Relaxed structures: Ag6InSn

One point defect at a time was put into Ag6InSn: Sn vacancy; In-on-Sn antisite. The perfect cell has 32 atoms. Its lattice was held, and the atoms relaxed.

A neutral Sn vacancy in Ag6InSn (P4/mmm), 32-atom cell, relaxed in PBEsol (VASP):
{"group": "I4/mmm", "cell": {"a": 8.312, "c": 16.631}, "sites": [["Ag", "8f", 0.25, 0.25, 0.25], ["Ag", "8h", 0.2482, 0.2482, 0], ["Ag", "16n", 0, 0.2469, 0.1217], ["Ag", "16n", 0, 0.2484, 0.3726], ["In", "4d", 0, 0.5, 0.25], ["In", "4e", 0, 0, 0.2436], ["Sn", "2b", 0, 0, 0.5], ["Sn", "4c", 0, 0.5, 0]]}

A neutral In-on-Sn antisite in Ag6InSn (P4/mmm), 32-atom cell, relaxed in PBEsol (VASP):
{"group": "I4/mmm", "cell": {"a": 8.312, "c": 16.631}, "sites": [["Ag", "8f", 0.25, 0.25, 0.25], ["Ag", "8h", 0.2496, 0.2496, 0], ["Ag", "16n", 0, 0.2493, 0.1251], ["Ag", "16n", 0, 0.25, 0.374], ["In", "2a", 0, 0, 0], ["In", "4d", 0, 0.5, 0.25], ["In", "4e", 0, 0, 0.2494], ["Sn", "2b", 0, 0, 0.5], ["Sn", "4c", 0, 0.5, 0]]}
